Relaxed structures: RbMgBiCl6

Hydrostatic pressure was applied to RbMgBiCl6. The atoms and the lattice relaxed at each pressure.

RbMgBiCl6 (P312), relaxed in PBEsol (VASP):
{"group": "P312", "cell": {"a": 6.783, "c": 7.157}, "sites": [["Bi", "1f", "2/3", "1/3", 0.5], ["Cl", "6l", 0.3103, 0.0259, 0.2931], ["Mg", "1b", 0, 0, 0.5], ["Rb", "1c", "1/3", "2/3", 0]]}

RbMgBiCl6 (P312), relaxed in LDA (GPAW):
{"group": "P312", "cell": {"a": 6.717, "c": 6.7}, "sites": [["Bi", "1f", "2/3", "1/3", 0.5], ["Cl", "6l", 0.3089, 0.0297, 0.2794], ["Mg", "1b", 0, 0, 0.5], ["Rb", "1c", "1/3", "2/3", 0]]}

RbMgBiCl6 (P312), relaxed in SCAN (VASP):
{"group": "P312", "cell": {"a": 6.812, "c": 7.138}, "sites": [["Bi", "1f", "2/3", "1/3", 0.5], ["Cl", "6l", 0.3097, 0.0274, 0.2922], ["Mg", "1b", 0, 0, 0.5], ["Rb", "1c", "1/3", "2/3", 0]]}

RbMgBiCl6 (P312), relaxed in PBEsol+D3(BJ) (SIESTA) (doubtful: it relaxed to a cell whose proportions differ from the given one's by over 8%):
{"group": "P312", "cell": {"a": 6.831, "c": 6.661}, "sites": [["Bi", "1f", "2/3", "1/3", 0.5], ["Cl", "6l", 0.3096, 0.0344, 0.273], ["Mg", "1b", 0, 0, 0.5], ["Rb", "1c", "1/3", "2/3", 0]]}

RbMgBiCl6 (P312), at 1.5 GPa, relaxed in HSE06 (VASP):
{"group": "P312", "cell": {"a": 6.797, "c": 6.723}, "sites": [["Bi", "1f", "2/3", "1/3", 0.5], ["Cl", "6l", 0.3104, 0.0327, 0.2795], ["Mg", "1b", 0, 0, 0.5], ["Rb", "1c", "1/3", "2/3", 0]]}

RbMgBiCl6 (P312), at 1.5 GPa, relaxed in PBEsol (VASP):
{"group": "P312", "cell": {"a": 6.763, "c": 6.546}, "sites": [["Bi", "1f", "2/3", "1/3", 0.5], ["Cl", "6l", 0.3097, 0.0348, 0.2722], ["Mg", "1b", 0, 0, 0.5], ["Rb", "1c", "1/3", "2/3", 0]]}

RbMgBiCl6 (P312), at 1.5 GPa, relaxed in r2SCAN (VASP):
{"group": "P312", "cell": {"a": 6.8, "c": 6.604}, "sites": [["Bi", "1f", "2/3", "1/3", 0.5], ["Cl", "6l", 0.3094, 0.0334, 0.2746], ["Mg", "1b", 0, 0, 0.5], ["Rb", "1c", "1/3", "2/3", 0]]}

RbMgBiCl6 (P312), at 1.5 GPa, relaxed in LDA (GPAW):
{"group": "P312", "cell": {"a": 6.712, "c": 6.205}, "sites": [["Bi", "1f", "2/3", "1/3", 0.5], ["Cl", "6l", 0.3085, 0.039, 0.2604], ["Mg", "1b", 0, 0, 0.5], ["Rb", "1c", "1/3", "2/3", 0]]}

RbMgBiCl6 (P312), at 1.5 GPa, relaxed in PBEsol+D3(BJ) (SIESTA) (doubtful: it relaxed to a cell whose proportions differ from the given one's by over 8%):
{"group": "P312", "cell": {"a": 6.802, "c": 6.227}, "sites": [["Bi", "1f", "2/3", "1/3", 0.5], ["Cl", "6l", 0.3088, 0.0398, 0.2571], ["Mg", "1b", 0, 0, 0.5], ["Rb", "1c", "1/3", "2/3", 0]]}

RbMgBiCl6 (P312), at 3 GPa, relaxed in HSE06 (VASP):
{"group": "P312", "cell": {"a": 6.768, "c": 6.363}, "sites": [["Bi", "1f", "2/3", "1/3", 0.5], ["Cl", "6l", 0.3097, 0.037, 0.267], ["Mg", "1b", 0, 0, 0.5], ["Rb", "1c", "1/3", "2/3", 0]]}

RbMgBiCl6 (P312), at 3 GPa, relaxed in PBEsol (VASP):
{"group": "P312", "cell": {"a": 6.732, "c": 6.215}, "sites": [["Bi", "1f", "2/3", "1/3", 0.5], ["Cl", "6l", 0.309, 0.0389, 0.26], ["Mg", "1b", 0, 0, 0.5], ["Rb", "1c", "1/3", "2/3", 0]]}

RbMgBiCl6 (P312), at 3 GPa, relaxed in r2SCAN (VASP):
{"group": "P312", "cell": {"a": 6.772, "c": 6.281}, "sites": [["Bi", "1f", "2/3", "1/3", 0.5], ["Cl", "6l", 0.3089, 0.0373, 0.2631], ["Mg", "1b", 0, 0, 0.5], ["Rb", "1c", "1/3", "2/3", 0]]}

RbMgBiCl6 (P312), at 3 GPa, relaxed in LDA (GPAW):
{"group": "P312", "cell": {"a": 6.669, "c": 6.011}, "sites": [["Bi", "1f", "2/3", "1/3", 0.5], ["Cl", "6l", 0.3079, 0.0397, 0.2534], ["Mg", "1b", 0, 0, 0.5], ["Rb", "1c", "1/3", "2/3", 0]]}

RbMgBiCl6 (P312), at 3 GPa, relaxed in PBEsol+D3(BJ) (SIESTA):
{"group": "P312", "cell": {"a": 6.752, "c": 6.033}, "sites": [["Bi", "1f", "2/3", "1/3", 0.5], ["Cl", "6l", 0.308, 0.0396, 0.2506], ["Mg", "1b", 0, 0, 0.5], ["Rb", "1c", "1/3", "2/3", 0]]}

RbMgBiCl6 (P312), at 4.5 GPa, relaxed in HSE06 (VASP):
{"group": "P312", "cell": {"a": 6.73, "c": 6.152}, "sites": [["Bi", "1f", "2/3", "1/3", 0.5], ["Cl", "6l", 0.3091, 0.0381, 0.2598], ["Mg", "1b", 0, 0, 0.5], ["Rb", "1c", "1/3", "2/3", 0]]}

RbMgBiCl6 (P312), at 4.5 GPa, relaxed in PBEsol (VASP):
{"group": "P312", "cell": {"a": 6.689, "c": 6.034}, "sites": [["Bi", "1f", "2/3", "1/3", 0.5], ["Cl", "6l", 0.3083, 0.0394, 0.2537], ["Mg", "1b", 0, 0, 0.5], ["Rb", "1c", "1/3", "2/3", 0]]}

RbMgBiCl6 (P312), at 4.5 GPa, relaxed in r2SCAN (VASP):
{"group": "P312", "cell": {"a": 6.73, "c": 6.1}, "sites": [["Bi", "1f", "2/3", "1/3", 0.5], ["Cl", "6l", 0.3082, 0.0378, 0.2571], ["Mg", "1b", 0, 0, 0.5], ["Rb", "1c", "1/3", "2/3", 0]]}

RbMgBiCl6 (P312), at 4.5 GPa, relaxed in LDA (GPAW):
{"group": "P312", "cell": {"a": 6.626, "c": 5.881}, "sites": [["Bi", "1f", "2/3", "1/3", 0.5], ["Cl", "6l", 0.3072, 0.0392, 0.2492], ["Mg", "1b", 0, 0, 0.5], ["Rb", "1c", "1/3", "2/3", 0]]}

RbMgBiCl6 (P312), at 4.5 GPa, relaxed in SCAN (VASP):
{"group": "P312", "cell": {"a": 6.723, "c": 6.072}, "sites": [["Bi", "1f", "2/3", "1/3", 0.5], ["Cl", "6l", 0.3078, 0.0397, 0.2555], ["Mg", "1b", 0, 0, 0.5], ["Rb", "1c", "1/3", "2/3", 0]]}

RbMgBiCl6 (P312), at 4.5 GPa, relaxed in PBEsol+D3(BJ) (SIESTA):
{"group": "P312", "cell": {"a": 6.704, "c": 5.902}, "sites": [["Bi", "1f", "2/3", "1/3", 0.5], ["Cl", "6l", 0.3072, 0.0386, 0.2466], ["Mg", "1b", 0, 0, 0.5], ["Rb", "1c", "1/3", "2/3", 0]]}
